Relaxed structures: Ga6NP5

One point defect at a time was put into Ga6NP5: P vacancy (site 3 of 5); P vacancy (site 5 of 5); Ga vacancy (site 2 of 6). The perfect cell has 48 atoms. Its lattice was held, and the atoms relaxed.

Ga6NP5 (P3m1), relaxed in SG4 (VASP):
{"group": "P3m1", "cell": {"a": 3.741, "c": 18.324}, "sites": [["Ga", "1a", 0, 0, 0.0031], ["Ga", "1a", 0, 0, 0.4823], ["Ga", "1b", "1/3", "2/3", 0.3492], ["Ga", "1b", "1/3", "2/3", 0.8299], ["Ga", "1c", "2/3", "1/3", 0.1762], ["Ga", "1c", "2/3", "1/3", 0.6566], ["N", "1a", 0, 0, 0.3761], ["P", "1a", 0, 0, 0.8755], ["P", "1b", "1/3", "2/3", 0.221], ["P", "1b", "1/3", "2/3", 0.7024], ["P", "1c", "2/3", "1/3", 0.0484], ["P", "1c", "2/3", "1/3", 0.5293]]}

Ga6NP5 (P3m1), relaxed in r2SCAN+D4 (our DFT code):
{"group": "P3m1", "cell": {"a": 3.744, "c": 18.313}, "sites": [["Ga", "1a", 0, 0, 0.5171], ["Ga", "1a", 0, 0, 0.9969], ["Ga", "1b", "1/3", "2/3", 0.17], ["Ga", "1b", "1/3", "2/3", 0.6513], ["Ga", "1c", "2/3", "1/3", 0.3432], ["Ga", "1c", "2/3", "1/3", 0.8238], ["N", "1a", 0, 0, 0.6236], ["P", "1a", 0, 0, 0.1247], ["P", "1b", "1/3", "2/3", 0.2978], ["P", "1b", "1/3", "2/3", 0.7792], ["P", "1c", "2/3", "1/3", 0.4707], ["P", "1c", "2/3", "1/3", 0.9517]]}

A neutral P vacancy (site 3 of 5) in Ga6NP5 (P3m1), 48-atom cell, spin-polarized, relaxed in r2SCAN (our DFT code):
{"group": "P3m1", "cell": {"a": 7.519, "c": 18.384}, "sites": [["Ga", "1a", 0, 0, 0.1765], ["Ga", "1a", 0, 0, 0.6355], ["Ga", "1b", "1/3", "2/3", 0.3504], ["Ga", "1b", "1/3", "2/3", 0.8301], ["Ga", "1c", "2/3", "1/3", 0.0001], ["Ga", "1c", "2/3", "1/3", 0.4822], ["Ga", "3d", 0.1665, 0.3331, 0.003], ["Ga", "3d", 0.1682, 0.3364, 0.4855], ["Ga", "3d", 0.3281, 0.164, 0.3509], ["Ga", "3d", 0.329, 0.1645, 0.8273], ["Ga", "3d", 0.5009, 0.0018, 0.1765], ["Ga", "3d", 0.5015, 0.0029, 0.6598], ["N", "1c", "2/3", "1/3", 0.3772], ["N", "3d", 0.1592, 0.3183, 0.3809], ["P", "1a", 0, 0, 0.0484], ["P", "1b", "1/3", "2/3", 0.2207], ["P", "1b", "1/3", "2/3", 0.7025], ["P", "1c", "2/3", "1/3", 0.8706], ["P", "3d", 0.1664, 0.3328, 0.8748], ["P", "3d", 0.3217, 0.1609, 0.6984], ["P", "3d", 0.3327, 0.1663, 0.2222], ["P", "3d", 0.5006, 0.0013, 0.0478], ["P", "3d", 0.5018, 0.0035, 0.5318]]}

A neutral P vacancy (site 3 of 5) in Ga6NP5 (P3m1), 48-atom cell, spin-polarized, relaxed in PBEsol (our DFT code):
{"group": "P3m1", "cell": {"a": 7.5, "c": 18.356}, "sites": [["Ga", "1a", 0, 0, 0.1766], ["Ga", "1a", 0, 0, 0.6317], ["Ga", "1b", "1/3", "2/3", 0.3514], ["Ga", "1b", "1/3", "2/3", 0.8301], ["Ga", "1c", "2/3", "1/3", 0.4821], ["Ga", "1c", "2/3", "1/3", 0.9995], ["Ga", "3d", 0.1665, 0.3331, 0.003], ["Ga", "3d", 0.1683, 0.3366, 0.4858], ["Ga", "3d", 0.3281, 0.164, 0.8269], ["Ga", "3d", 0.3288, 0.1644, 0.3513], ["Ga", "3d", 0.5009, 0.0018, 0.1765], ["Ga", "3d", 0.5019, 0.0038, 0.6604], ["N", "1c", "2/3", "1/3", 0.3769], ["N", "3d", 0.1594, 0.3189, 0.381], ["P", "1a", 0, 0, 0.0486], ["P", "1b", "1/3", "2/3", 0.2211], ["P", "1b", "1/3", "2/3", 0.7026], ["P", "1c", "2/3", "1/3", 0.8697], ["P", "3d", 0.1664, 0.3328, 0.8749], ["P", "3d", 0.3185, 0.1593, 0.6979], ["P", "3d", 0.3327, 0.1663, 0.2224], ["P", "3d", 0.5008, 0.0016, 0.0478], ["P", "3d", 0.5021, 0.0041, 0.5325]]}

A neutral P vacancy (site 3 of 5) in Ga6NP5 (P3m1), 48-atom cell, spin-polarized, relaxed in r2SCAN+D4 (our DFT code):
{"group": "P3m1", "cell": {"a": 7.489, "c": 18.313}, "sites": [["Ga", "1a", 0, 0, 0.4825], ["Ga", "1a", 0, 0, 0.9997], ["Ga", "1b", "1/3", "2/3", 0.1766], ["Ga", "1b", "1/3", "2/3", 0.6333], ["Ga", "1c", "2/3", "1/3", 0.3509], ["Ga", "1c", "2/3", "1/3", 0.8301], ["Ga", "3d", 0.0003, 0.5002, 0.0029], ["Ga", "3d", 0.1689, 0.3378, 0.3511], ["Ga", "3d", 0.1691, 0.3382, 0.8269], ["Ga", "3d", 0.3301, 0.1651, 0.6599], ["Ga", "3d", 0.3316, 0.1658, 0.1765], ["Ga", "3d", 0.5004, 0.0008, 0.4861], ["N", "1a", 0, 0, 0.3772], ["N", "3d", 0.0141, 0.507, 0.381], ["P", "1a", 0, 0, 0.8701], ["P", "1b", "1/3", "2/3", 0.0486], ["P", "1c", "2/3", "1/3", 0.2211], ["P", "1c", "2/3", "1/3", 0.7025], ["P", "3d", 0.0006, 0.5003, 0.8748], ["P", "3d", 0.167, 0.334, 0.2223], ["P", "3d", 0.1732, 0.3464, 0.698], ["P", "3d", 0.3299, 0.165, 0.532], ["P", "3d", 0.3319, 0.166, 0.0478]]}

A neutral P vacancy (site 5 of 5) in Ga6NP5 (P3m1), 48-atom cell, spin-polarized, relaxed in r2SCAN (our DFT code):
{"group": "P3m1", "cell": {"a": 7.519, "c": 18.384}, "sites": [["Ga", "1a", 0, 0, 0.1642], ["Ga", "1a", 0, 0, 0.657], ["Ga", "1b", "1/3", "2/3", 0.3484], ["Ga", "1b", "1/3", "2/3", 0.8333], ["Ga", "1c", "2/3", "1/3", 0.0033], ["Ga", "1c", "2/3", "1/3", 0.481], ["Ga", "3d", 0.0005, 0.5002, 0.6569], ["Ga", "3d", 0.1629, 0.3258, 0.0064], ["Ga", "3d", 0.1665, 0.3329, 0.4827], ["Ga", "3d", 0.3279, 0.164, 0.3475], ["Ga", "3d", 0.3332, 0.1666, 0.8304], ["Ga", "3d", 0.5007, 0.0013, 0.1771], ["N", "1c", "2/3", "1/3", 0.3741], ["N", "3d", 0.1656, 0.3312, 0.3762], ["P", "1a", 0, 0, 0.5294], ["P", "1b", "1/3", "2/3", 0.2206], ["P", "1b", "1/3", "2/3", 0.7036], ["P", "1c", "2/3", "1/3", 0.8756], ["P", "3d", 0.165, 0.33, 0.878], ["P", "3d", 0.3267, 0.1633, 0.2177], ["P", "3d", 0.3332, 0.1666, 0.7026], ["P", "3d", 0.5003, 0.0006, 0.5288], ["P", "3d", 0.5005, 0.0009, 0.0494]]}

A neutral P vacancy (site 5 of 5) in Ga6NP5 (P3m1), 48-atom cell, spin-polarized, relaxed in PBEsol (our DFT code):
{"group": "P3m1", "cell": {"a": 7.5, "c": 18.356}, "sites": [["Ga", "1a", 0, 0, 0.16], ["Ga", "1a", 0, 0, 0.657], ["Ga", "1b", "1/3", "2/3", 0.3484], ["Ga", "1b", "1/3", "2/3", 0.8343], ["Ga", "1c", "2/3", "1/3", 0.0035], ["Ga", "1c", "2/3", "1/3", 0.4805], ["Ga", "3d", 0.0007, 0.5003, 0.6569], ["Ga", "3d", 0.1616, 0.3232, 0.0072], ["Ga", "3d", 0.1664, 0.3329, 0.4825], ["Ga", "3d", 0.327, 0.1635, 0.3473], ["Ga", "3d", 0.3332, 0.1666, 0.8305], ["Ga", "3d", 0.5011, 0.0022, 0.1774], ["N", "1c", "2/3", "1/3", 0.3733], ["N", "3d", 0.1655, 0.331, 0.3758], ["P", "1a", 0, 0, 0.5295], ["P", "1b", "1/3", "2/3", 0.2205], ["P", "1b", "1/3", "2/3", 0.7042], ["P", "1c", "2/3", "1/3", 0.8759], ["P", "3d", 0.1647, 0.3293, 0.8786], ["P", "3d", 0.324, 0.162, 0.2172], ["P", "3d", 0.3332, 0.1666, 0.7027], ["P", "3d", 0.5004, 0.0007, 0.5288], ["P", "3d", 0.5004, 0.0008, 0.0498]]}

A neutral P vacancy (site 5 of 5) in Ga6NP5 (P3m1), 48-atom cell, spin-polarized, relaxed in r2SCAN+D4 (our DFT code):
{"group": "P3m1", "cell": {"a": 7.489, "c": 18.313}, "sites": [["Ga", "1a", 0, 0, 0.0034], ["Ga", "1a", 0, 0, 0.4806], ["Ga", "1b", "1/3", "2/3", 0.1612], ["Ga", "1b", "1/3", "2/3", 0.657], ["Ga", "1c", "2/3", "1/3", 0.3483], ["Ga", "1c", "2/3", "1/3", 0.8341], ["Ga", "3d", 0.0004, 0.5002, 0.4826], ["Ga", "3d", 0.0093, 0.5047, 0.0071], ["Ga", "3d", 0.1668, 0.3336, 0.8305], ["Ga", "3d", 0.1697, 0.3394, 0.3471], ["Ga", "3d", 0.3315, 0.1658, 0.1773], ["Ga", "3d", 0.334, 0.167, 0.657], ["N", "1a", 0, 0, 0.3735], ["N", "3d", 0.0022, 0.5011, 0.3759], ["P", "1a", 0, 0, 0.8758], ["P", "1b", "1/3", "2/3", 0.5294], ["P", "1c", "2/3", "1/3", 0.2206], ["P", "1c", "2/3", "1/3", 0.7041], ["P", "3d", 0.0039, 0.5019, 0.8785], ["P", "3d", 0.1667, 0.3335, 0.7027], ["P", "3d", 0.1708, 0.3417, 0.2173], ["P", "3d", 0.3324, 0.1662, 0.0497], ["P", "3d", 0.3327, 0.1663, 0.5288]]}

A neutral Ga vacancy (site 2 of 6) in Ga6NP5 (P3m1), 48-atom cell, relaxed in r2SCAN (our DFT code):
{"group": "P3m1", "cell": {"a": 7.519, "c": 18.384}, "sites": [["Ga", "1a", 0, 0, 0.3481], ["Ga", "1b", "1/3", "2/3", 0.0025], ["Ga", "1b", "1/3", "2/3", 0.4837], ["Ga", "1c", "2/3", "1/3", 0.1742], ["Ga", "1c", "2/3", "1/3", 0.6582], ["Ga", "3d", 0.0001, 0.5001, 0.3481], ["Ga", "3d", 0.1624, 0.3248, 0.6595], ["Ga", "3d", 0.1666, 0.3333, 0.1752], ["Ga", "3d", 0.3323, 0.1661, 0.9995], ["Ga", "3d", 0.3329, 0.1664, 0.4831], ["Ga", "3d", 0.502, 0.0039, 0.8317], ["N", "1b", "1/3", "2/3", 0.3772], ["N", "3d", 0.333, 0.1665, 0.3768], ["P", "1a", 0, 0, 0.2202], ["P", "1a", 0, 0, 0.7109], ["P", "1b", "1/3", "2/3", 0.8749], ["P", "1c", "2/3", "1/3", 0.0462], ["P", "1c", "2/3", "1/3", 0.53], ["P", "3d", 0.0012, 0.5006, 0.703], ["P", "3d", 0.1662, 0.3324, 0.0475], ["P", "3d", 0.1664, 0.3327, 0.5306], ["P", "3d", 0.3134, 0.1567, 0.8727], ["P", "3d", 0.5002, 0.0003, 0.2201]]}

A neutral Ga vacancy (site 2 of 6) in Ga6NP5 (P3m1), 48-atom cell, relaxed in PBEsol (our DFT code):
{"group": "P3m1", "cell": {"a": 7.5, "c": 18.356}, "sites": [["Ga", "1a", 0, 0, 0.3488], ["Ga", "1b", "1/3", "2/3", 0.0018], ["Ga", "1b", "1/3", "2/3", 0.4844], ["Ga", "1c", "2/3", "1/3", 0.1727], ["Ga", "1c", "2/3", "1/3", 0.6585], ["Ga", "3d", 0, 0.5, 0.3487], ["Ga", "3d", 0.1608, 0.3217, 0.6606], ["Ga", "3d", 0.1666, 0.3333, 0.1748], ["Ga", "3d", 0.3313, 0.1657, 0.9974], ["Ga", "3d", 0.3326, 0.1663, 0.4832], ["Ga", "3d", 0.5035, 0.007, 0.8324], ["N", "1b", "1/3", "2/3", 0.3774], ["N", "3d", 0.3328, 0.1664, 0.3767], ["P", "1a", 0, 0, 0.2204], ["P", "1a", 0, 0, 0.7165], ["P", "1b", "1/3", "2/3", 0.8745], ["P", "1c", "2/3", "1/3", 0.0443], ["P", "1c", "2/3", "1/3", 0.5304], ["P", "3d", 0.0016, 0.5008, 0.7037], ["P", "3d", 0.1659, 0.3317, 0.0472], ["P", "3d", 0.1661, 0.3323, 0.5316], ["P", "3d", 0.2998, 0.1499, 0.8705], ["P", "3d", 0.5005, 0.0009, 0.22]]}

A neutral Ga vacancy (site 2 of 6) in Ga6NP5 (P3m1), 48-atom cell, relaxed in SG4 (VASP):
{"group": "P3m1", "cell": {"a": 7.481, "c": 18.324}, "sites": [["Ga", "1a", 0, 0, 0.349], ["Ga", "1b", "1/3", "2/3", 0.0016], ["Ga", "1b", "1/3", "2/3", 0.4845], ["Ga", "1c", "2/3", "1/3", 0.1721], ["Ga", "1c", "2/3", "1/3", 0.6585], ["Ga", "3d", 0.1602, 0.3204, 0.6609], ["Ga", "3d", 0.1666, 0.3333, 0.1747], ["Ga", "3d", 0.3309, 0.1654, 0.9967], ["Ga", "3d", 0.3325, 0.1662, 0.4831], ["Ga", "3d", 0.5, 0, 0.3489], ["Ga", "3d", 0.5041, 0.0082, 0.8327], ["N", "1b", "1/3", "2/3", 0.3775], ["N", "3d", 0.3327, 0.1664, 0.3766], ["P", "1a", 0, 0, 0.2205], ["P", "1a", 0, 0, 0.7184], ["P", "1b", "1/3", "2/3", 0.8744], ["P", "1c", "2/3", "1/3", 0.0436], ["P", "1c", "2/3", "1/3", 0.5304], ["P", "3d", 0.0017, 0.5008, 0.7039], ["P", "3d", 0.1658, 0.3315, 0.0471], ["P", "3d", 0.166, 0.3321, 0.532], ["P", "3d", 0.2957, 0.1478, 0.8698], ["P", "3d", 0.5006, 0.0011, 0.2201]]}

A neutral Ga vacancy (site 2 of 6) in Ga6NP5 (P3m1), 48-atom cell, relaxed in r2SCAN+D4 (our DFT code):
{"group": "P3m1", "cell": {"a": 7.489, "c": 18.313}, "sites": [["Ga", "1a", 0, 0, 0.3482], ["Ga", "1b", "1/3", "2/3", 0.0024], ["Ga", "1b", "1/3", "2/3", 0.484], ["Ga", "1c", "2/3", "1/3", 0.1737], ["Ga", "1c", "2/3", "1/3", 0.6582], ["Ga", "3d", 0, 0.5, 0.3482], ["Ga", "3d", 0.1622, 0.3244, 0.6599], ["Ga", "3d", 0.1666, 0.3332, 0.1751], ["Ga", "3d", 0.3317, 0.1659, 0.9989], ["Ga", "3d", 0.3328, 0.1664, 0.4831], ["Ga", "3d", 0.5024, 0.0049, 0.832], ["N", "1b", "1/3", "2/3", 0.3772], ["N", "3d", 0.3329, 0.1665, 0.3767], ["P", "1a", 0, 0, 0.2203], ["P", "1a", 0, 0, 0.7123], ["P", "1b", "1/3", "2/3", 0.8749], ["P", "1c", "2/3", "1/3", 0.0455], ["P", "1c", "2/3", "1/3", 0.5301], ["P", "3d", 0.0012, 0.5006, 0.7033], ["P", "3d", 0.1661, 0.3322, 0.0474], ["P", "3d", 0.1662, 0.3325, 0.5309], ["P", "3d", 0.3094, 0.1547, 0.872], ["P", "3d", 0.5003, 0.0005, 0.2201]]}
